Li4NbAu3O8 (C2/m)

This crystal was derived from Li4NbCu3O8 (C2/m) by replacing Cu by Au.

The DFT code relaxed the cell in PBEsol, with the DFT code's soft PAW datasets, plane waves to 420 eV, Gaussian smearing of 0.1 eV. A copy was also relaxed with the machine-learned potential SevenNet-l3i5.

Computing times, on virtual CPUs of a shared Intel Xeon (Granite Rapids) server
Method | k-points | One run
PBEsol | 7×7×7 | 2.1 min on 2 CPUs
r2SCAN | 7×7×7 | 3.4 min on 2 CPUs
HSE06 | 4×4×4 | 4.7 min on 4 CPUs
SevenNet-l3i5 | n/a | 1.2 s on 1 CPU
One run is the wall time to compute the 16-atom cell from scratch, at fixed geometry with those k-points, plus any analysis of its bands, orbitals and charges, which differs between methods.

An atom moved by 0.8 Å as the cell relaxed, so its bonds may not be those that it was built with. A machine-learned potential finds that this structure, once disturbed, distorts and gains at least 116 meV per atom. The density of states is a broadened average over interpolated bands, and can be 20% or more from the value at the Fermi level itself.

data_Li4NbAu3O8
_symmetry_space_group_name_H-M 'C2/m'
_symmetry_Int_Tables_number 12
_cell_length_a 11.532
_cell_length_b 5.804
_cell_length_c 5.921
_cell_angle_alpha 90
_cell_angle_beta 112.26
_cell_angle_gamma 90
loop_
_atom_site_label
_atom_site_fract_x
_atom_site_fract_y
_atom_site_fract_z
Li1 0 0.5 0.5
Li2 0.25 0.25 0
Li3 0 0 0.5
O1 0.2018 0 0.6869
O2 0.473 0.2472 0.2134
O3 0.1832 0 0.1742
Au1 0.25 0.25 0.5
Au2 0 0.5 0
Nb1 0 0 0

Formation energy (eV/atom): PBEsol gives −1.263, SevenNet-l3i5 gives −1.245
Volume per atom (Å³): PBEsol gives 11.46, SevenNet-l3i5 gives 12.22
Density of states within 0.4 eV of E_F (states/eV per atom): PBEsol gives 0.26

It has no band gap in PBEsol, and the states at the Fermi level are mainly O p and Au d.

At 0 K, SevenNet-l3i5 finds it unstable, with imaginary vibration at the zone centre (down to 134i cm⁻¹).